Monoclinic Zr3Rh6Fe2Co from first principles

Zr3Rh6Fe2Co was modelled from ZrIr2Co (P4/mmm) by replacing 66.7% of the Co by Fe in an ordered pattern, then replacing Ir by Rh.

We optimised the atoms and lattice with plane-wave PBEsol, keeping the symmetry. For comparison we relaxed it with the machine-learned potential PET-OMat-S and r2SCAN.

Computing times, on virtual CPUs of a shared AMD EPYC server
Method | k-points | One run
PBEsol | 6×6×4 | 2.4 min on 1 CPU
r2SCAN | 6×6×4 | 91 s on 2 CPUs
PET-OMat-S | n/a | under 1 s on 1 CPU
One run is the wall time to compute the 12-atom cell from scratch, at fixed geometry with those k-points, plus any analysis of its bands, orbitals and charges, which differs between methods.

Bulk Zr3Rh6Fe2Co was computed with parallel spins. At its relaxed geometry under PBEsol, the lower of two antiparallel starts ends about 30 meV per magnetic atom lower, so the moment, gap and stability given are not the ground state's.

Property | Method and value
Formation energy (eV/atom) | PBEsol gives −0.485, PET-OMat-S gives −0.493
Spin moment per atom (μB) | PBEsol gives 0.41, r2SCAN gives 0.84
Volume per atom (Å³) | PBEsol gives 14.43, PET-OMat-S gives 15.12
Bulk modulus (GPa) | PBEsol gives 181, PET-OMat-S gives 135

It has no band gap in PBEsol, and the states at the Fermi level are mainly Rh d and Fe d. The hybrid HSE12s in a DFT program has no result, as it relaxes the parent to another structure.

At 0 K, PBEsol finds no imaginary vibration at the zone centre, though PET-OMat-S finds it unstable, with imaginary vibration in a supercell of 48 atoms (down to 43i cm⁻¹).

The crystal is monoclinic (C2/m). Its primitive cell in fractional coordinates:
a, b, c = 5.417, 5.417, 6.701 Å; α, β, γ = 92.86°, 92.86°, 61.86°
Fe 0.1618 0.1618 0.6615
Fe 0.8382 0.8382 0.3385
Co 0.5 0.5 0
Zr 0 0 0
Zr 0.3408 0.3408 0.3243
Zr 0.6592 0.6592 0.6757
Rh 0 0.5 0
Rh 0.3374 0.8383 0.3347
Rh 0.6626 0.1617 0.6653
Rh 0.5 0 0
Rh 0.8383 0.3374 0.3347
Rh 0.1617 0.6626 0.6653